LaPd2GeSb (P4/nmm)

The starting structure is a calculated one from the Open Quantum Materials Database.

r2SCAN: meta-GGA DFT (our DFT code), gave the structure
PBEsol: plane-wave DFT (our DFT code), relaxed for itself
PET-OMat-S: machine-learned potential, relaxed for itself
HSE12: hybrid DFT (our DFT code), at the r2SCAN geometry

Computing times, on virtual CPUs of a shared AMD EPYC server
Method | k-points | One run
r2SCAN (our DFT code) | 8×8×3 | 61 s on 1 CPU
r2SCAN (VASP) | 8×8×3 | not given
PBEsol (our DFT code) | 8×8×3 | 46 s on 1 CPU
mBEEF (VASP) | 8×8×3 | not given
r2SCAN+SOC (our DFT code) | 8×8×3 | 2.4 min on 2 CPUs
HSE06 (our DFT code) | 8×8×3 | 71 s on 8 CPUs
HSE12 (our DFT code) | 8×8×3 | 73 s on 8 CPUs
PET-OMat-S | n/a | under 1 s on 1 CPU
One run is the wall time to compute the 10-atom cell from scratch, at fixed geometry with those k-points, plus any analysis of its bands, orbitals and charges, which differs between methods.

HSE12 tends to make a metal's bands too wide and its moments too large, so a GGA is often nearer to measurement. HSE12 is a refit of the screened hybrid HSE06, with more exact exchange. The density of states is a broadened average over interpolated bands, and can be 20% or more from the value at the Fermi level itself.

Tetragonal, P4/nmm (No. 129, origin choice 1), with a = 4.500 Å, c = 10.416 Å
Ge 2b (0, 0, 1/2)
Pd 2a (0, 0, 0), 2c (0, 1/2, 0.3914)
Sb 2c (0, 1/2, 0.1390)
La 2c (1/2, 0, 0.2620)

At 0 K, PBEsol finds no imaginary vibration at the zone centre.

Property | r2SCAN | PBEsol | PET-OMat-S | HSE12
Formation energy (eV/atom) | −0.963 | −0.937 | −0.902 | n/a
Volume per atom (Å³) | 21.09 | 20.49 | 21.45 | n/a
Bulk modulus (GPa) | n/a | 116 | 97 | n/a
Density of states at E_F (states/eV per atom) | 0.39 | 0.40 | n/a | 0.30
Shear modulus (GPa) | n/a | 37 | 30 | n/a
Debye temperature from elasticity (K) | n/a | 249 | 227 | n/a
Highest phonon at Γ (cm⁻¹) | n/a | 234 | 212 | n/a

It has no band gap in r2SCAN. It has none in HSE06 or HSE12 either.